Relaxed structures: ZrHf2O6

In ZrHf2O6, a fraction x of the Zr atoms was replaced by Sn. Every composition used one cell of 18 atoms with 2 of these sites, and the atoms and the lattice relaxed.

ZrHf2O6 (C222), relaxed in PBEsol (GPAW):
{"group": "C222", "cell": {"a": 6.163, "b": 10.683, "c": 6.769}, "sites": [["Hf", "4k", 0.25, 0.25, 0.3334], ["O", "4h", 0, 0.2139, 0.5], ["O", "8l", 0.1782, 0.3928, 0.1665], ["Zr", "2b", 0, 0.5, 0]]}

SnHf2O6 (C222), relaxed in PBEsol (GPAW):
{"group": "C222", "cell": {"a": 6.112, "b": 10.64, "c": 6.723}, "sites": [["Hf", "4k", 0.25, 0.25, 0.3307], ["O", "4h", 0, 0.2129, 0.5], ["O", "8l", 0.1809, 0.3945, 0.1658], ["Sn", "2b", 0, 0.5, 0]]}
